Relaxed structures: Si3CGe2

Films of Si3CGe2 with (100) faces were cut to different thicknesses. Each has the bulk's composition, and bare surfaces. Indices refer to the conventional cell of the ordered crystal (I-4m2). The in-plane lattice was held at the bulk's, and all atoms relaxed.

The (100) surface of Si3CGe2 (I-4m2), 3.6 Å film, relaxed in LDA (GPAW):
12
Lattice="3.5922 0 0 0 15.5413 0 0 0 14.7976" pbc="T T F"
Ge 0 1.536 4.485
Si 1.796 2.458 5.663
Si 0 15.412 6.15
C 1.796 4.001 6.581
Si 0 4.669 6.91
Ge 1.796 14.662 7.308
Ge 0 6.891 7.49
Si 1.796 12.439 7.888
C 0 11.772 8.216
Si 1.796 7.641 8.648
Si 0 10.229 9.134
Ge 1.796 9.307 10.312

The (100) surface of Si3CGe2 (I-4m2), 5.4 Å film, relaxed in LDA (GPAW) (doubtful: the cell's symmetry or starting geometry may have kept it from a lower structure):
18
Lattice="3.5922 0 0 0 15.5413 0 0 0 16.5951" pbc="T T F"
Ge 0 1.408 5.962
Ge 0 6.04 6.039
C 0 11.987 6.716
Si 1.796 12.503 6.879
Si 1.796 2.673 6.975
Si 1.796 7.248 7.061
Si 0 0.662 8.298
C 1.796 3.978 8.298
Si 0 5.043 8.298
Ge 1.796 9.339 8.298
Si 0 11.005 8.298
Ge 1.796 14.468 8.298
Si 1.796 7.248 9.534
Si 1.796 2.673 9.62
Si 1.796 12.503 9.716
C 0 11.987 9.88
Ge 0 1.408 10.633
Ge 0 6.04 10.556

The (100) surface of Si3CGe2 (I-4m2), 7.2 Å film, relaxed in LDA (GPAW):
24
Lattice="3.5922 0 0 0 15.5413 0 0 0 18.3927" pbc="T T F"
Ge 0 1.813 6.055
Ge 0 5.704 6.406
C 0 11.992 6.594
Si 1.796 12.66 6.575
Si 1.796 7.053 7.09
Si 1.796 2.665 7.381
Si 0 10.72 7.915
Ge 1.796 9.186 8.022
Ge 1.796 14.469 8.046
Si 0 0.504 8.134
Si 0 4.85 8.694
C 1.796 3.86 8.813
C 0 11.63 9.58
Si 1.796 12.621 9.699
Ge 0 6.699 10.347
Si 1.796 8.274 10.258
Ge 0 1.416 10.371
Si 1.796 2.949 10.478
Si 0 10.436 11.012
Si 0 14.824 11.303
C 1.796 4.222 11.798
Si 0 4.89 11.817
Ge 1.796 13.474 11.987
Ge 1.796 9.584 12.337
